Relaxed structures: Ti2CSn

One point defect at a time was put into strained Ti2CSn: Sn vacancy; C interstitial. The perfect cell has 32 atoms. Its lattice was held, and the atoms relaxed.

A neutral Sn vacancy in Ti2CSn (P63/mmc), under +1.6% of biaxial strain in the (0001) plane (on the ordered crystal's own axes), 32-atom cell, relaxed in PBEsol:
{"group": "P-6m2", "cell": {"a": 6.38, "c": 13.511}, "sites": [["C", "2h", "1/3", "2/3", 0.2528], ["C", "6n", 0.3335, 0.1667, 0.2517], ["Sn", "1e", "2/3", "1/3", 0], ["Sn", "3j", 0.1661, 0.3323, 0], ["Sn", "3k", 0.0016, 0.5008, 0.5], ["Ti", "2g", 0, 0, 0.1713], ["Ti", "2i", "2/3", "1/3", 0.3308], ["Ti", "6n", 0.1669, 0.3338, 0.3309], ["Ti", "6n", 0.5003, 0.0005, 0.1703]]}

A neutral C interstitial in Ti2CSn (P63/mmc), under +1.6% of biaxial strain in the (0001) plane (on the ordered crystal's own axes), 32-atom cell, relaxed in PBEsol:
{"group": "C2/m", "cell": {"a": 11.05, "b": 6.38, "c": 13.511, "beta": 90.0}, "sites": [["C", "2a", 0, 0, 0], ["C", "2c", 0, 0, 0.5], ["C", "2d", 0, 0.5, 0.5], ["C", "4e", 0.25, 0.25, 0], ["C", "4f", 0.25, 0.25, 0.5], ["C", "4i", 0.0409, 0.5, 0.9633], ["Sn", "4i", 0.1528, 0, 0.2551], ["Sn", "4i", 0.1641, 0.5, 0.2509], ["Sn", "8j", 0.0884, 0.2502, 0.7478], ["Ti", "4i", 0.1662, 0, 0.9172], ["Ti", "4i", 0.1672, 0.5, 0.5812], ["Ti", "4i", 0.1675, 0, 0.5804], ["Ti", "4i", 0.1968, 0.5, 0.9079], ["Ti", "8j", 0.0821, 0.2558, 0.0794], ["Ti", "8j", 0.0825, 0.2513, 0.42]]}
